Tetragonal MnFe7N2 from first principles

This crystal was derived from Mn4N (Pm-3m) by replacing 87.5% of the Mn by Fe in an ordered pattern.

How was it computed?
We optimised the atoms and lattice with plane-wave r2SCAN in our DFT code, keeping the symmetry. For comparison we relaxed it with the machine-learned potential MACE-MPA-0 and MS-B86bl (VASP).

Computing times, on virtual CPUs of a shared AMD EPYC server
Method | k-points | One run
r2SCAN (our DFT code) | 9×9×9 | 2.4 min on 1 CPU
MS-B86bl (VASP) | 9×9×9 | not given
r2SCAN (our DFT code, second run) | 9×9×9 | 84 s on 1 CPU
HSE06 (VASP) | 5×5×5 | not given
MACE-MPA-0 | n/a | under 1 s on 1 CPU
PBEsol+DMFT (w2dynamics) | 10×10×10 | not given
One run is the wall time to compute the 10-atom cell from scratch, at fixed geometry with those k-points, plus any analysis of its bands, orbitals and charges, which differs between methods. DMFT's k-points and times are for primitive cells, which can have fewer atoms, and one run covers its bands and all the iterations of its loop.

r2SCAN tends to overstate a metal's moments. The formation energy's elemental references include antiferromagnetic fcc Mn. MS-B86bl is a meta-GGA “made simple”, meant for molecules on metals. The spins were started parallel, and another order may lie lower.

Where are the atoms?
The crystal is tetragonal, I4/mmm (No. 139), with a = 5.341 Å, c = 7.801 Å. Its sites are N 4e (0, 0, 0.248); Fe 4c (0, 1/2, 0), 8f (1/4, 1/4, 1/4), 2a (0, 0, 0); Mn 2b (0, 0, 1/2).

What does the calculation predict?
Formation energy (eV/atom): r2SCAN gives −0.092, MACE-MPA-0 gives −0.068, MS-B86bl gives 0.022
Spin moment per atom (μB): r2SCAN gives 2.26, MS-B86bl gives 2.16
Volume per atom (Å³): r2SCAN gives 11.13, MACE-MPA-0 gives 10.69, MS-B86bl gives 11.04
Bulk modulus (GPa): MACE-MPA-0 gives 207

It has no band gap in r2SCAN, and the states at the Fermi level are mainly Fe d. The hybrid HSE06 in our DFT code has no result, as its electronic state failed the program's own checks. Dynamical mean-field theory (PBEsol+DMFT in w2dynamics; U = 7.2 eV and J = 0.82 eV on Fe d; U = 6.8 eV and J = 0.76 eV on Mn d; a static U of 6 eV on N p) describes the paramagnet at 600 K. Such results depend on U and J, and some true Mott insulators stay metals. The paramagnet is a bad metal, in which d electrons of Fe and Mn scatter too strongly to form quasiparticles, so it has no mass enhancement. It has unscreened d moments of up to 2.9 μB.

What is known of its stability?
At 0 K, r2SCAN finds no imaginary vibration at the zone centre.